Trigonal Pb3Nb2HfO9 from first principles

Pb3Nb2HfO9 was built from Ba3Nb2TiO9 (P-3m1) by replacing Ba by Pb, then replacing Ti by Hf.

We optimised the atoms and lattice with plane-wave r2SCAN in our DFT code, keeping the symmetry. For comparison we relaxed it with the hybrid HSE06 (our DFT code) and PBEsol (our DFT code).

Computing times, on virtual CPUs of a shared AMD EPYC server
Method | k-points | One run
r2SCAN (our DFT code) | 6×6×5 | 57 s on 1 CPU
r2SCAN (GPAW) | 6×6×5 | not given
PBEsol (our DFT code) | 6×6×5 | 26 s on 1 CPU
r2SCAN+rVV10 (our DFT code) | 6×6×5 | 38 s on 1 CPU
HSE06 (our DFT code) | 6×6×5 | 41 s on 8 CPUs
PBEsol+DMFT (w2dynamics) | 6×6×6 | not given
One run is the wall time to compute the 15-atom cell from scratch, at fixed geometry with those k-points, plus any analysis of its bands, orbitals and charges, which differs between methods. DMFT's k-points and times are for primitive cells, which can have fewer atoms, and one run covers its bands and all the iterations of its loop.

HSE06 tends to make a metal's bands too wide and its moments too large, so a GGA is often nearer to measurement. The density of states is a broadened average over interpolated bands, and can be 20% or more from the value at the Fermi level itself.

{"space_group": "P-3m1 (No. 164)", "abc_angstrom": [5.785, 5.785, 7.048], "angles": [90, 90, 120], "sites": [["O", "3e", 0, 0.5, 0], ["O", "6i", 0.3391, 0.1695, 0.3301], ["Hf", "1b", 0, 0, 0.5], ["Nb", "2d", 0.6667, 0.3333, 0.1571], ["Pb", "1a", 0, 0, 0], ["Pb", "2d", 0.3333, 0.6667, 0.3506]]}

At 0 K, PBEsol finds it unstable, with imaginary vibration at the zone centre (down to 52i cm⁻¹).

Formation energy (eV/atom): r2SCAN gives −2.341, HSE06 gives −2.130, PBEsol gives −2.203
Volume per atom (Å³): r2SCAN gives 13.62, HSE06 gives 13.54, PBEsol gives 13.44
Bulk modulus (GPa): PBEsol gives 186
Density of states within 0.4 eV of E_F (states/eV per atom): r2SCAN gives 0.34, HSE06 gives 0.21, PBEsol gives 0.34
Shear modulus (GPa): PBEsol gives 49
Debye temperature from elasticity (K): PBEsol gives 325

It has no band gap in r2SCAN, and the states at the Fermi level are mainly Nb d. It has none in HSE06 either. Dynamical mean-field theory (PBEsol+DMFT in w2dynamics; U = 3.1 eV and J = 0.48 eV on Nb d; a static U of 8 eV on O p) describes the paramagnet at 600 K. Such results depend on U and J, and some true Mott insulators stay metals. The paramagnet is a Fermi liquid. It has a mass enhancement of 1.3 and no large unscreened d moment.